Ga4Se2STe3 (Cm)

Ga4Se2STe3 was built from Sb4Se3Te3 (Cm; itself made from Sb2Te3 by substitution) by replacing Sb by Bi, then replacing Bi by Ga, then replacing 33.3% of the Se by S in an ordered pattern.

The geometry is from PBE+D3(BJ) (GPAW, 450 eV cutoff) under symmetry constraints. Single-point runs followed with r2SCAN+D3(BJ) (GPAW).

Computing times, on virtual CPUs of a shared server
Method | k-points | One run
PBE+D3(BJ) (GPAW) | 8×8×4 | 2.5 min on 4 CPUs
r2SCAN+D3(BJ) (GPAW) | 8×8×4 | 5.1 min on 8 CPUs
One run is the wall time to compute the 10-atom cell from scratch, at fixed geometry with those k-points, plus any analysis of its bands, orbitals and charges, which differs between methods.

The density of states is a broadened average over interpolated bands, and can be 20% or more from the value at the Fermi level itself. The formation energy's elemental references include the S8 molecule.

The crystal is monoclinic (Cm). Its primitive cell in extended XYZ format, in Å:
10
Lattice="7.7225 -1.901 0.0133 7.7225 1.901 0.0133 -0.9494 0 8.137" pbc="T T T"
S 12.212 0 2.86
Se 7.801 0 3.008
Se 4.827 0 8.053
Ga 14.289 0 1.726
Ga 0.196 0 6.422
Ga 3.703 0 1.529
Ga 10.99 0 6.74
Te 2.45 0 4.989
Te 6.348 0 5.207
Te 9.663 0 0.286

Its PBE+D3(BJ) energy of mixing from Ga4Se3Te3 and Ga4S3Te3 in the Cm structure is −12 meV/atom.

Property | PBE+D3(BJ) | r2SCAN+D3(BJ)
Formation energy (eV/atom) | −0.294 | n/a
Volume per atom (Å³) | 23.90 | n/a
Density of states within 0.4 eV of E_F (states/eV per atom) | 0.25 | 0.21

It has no band gap in PBE+D3(BJ).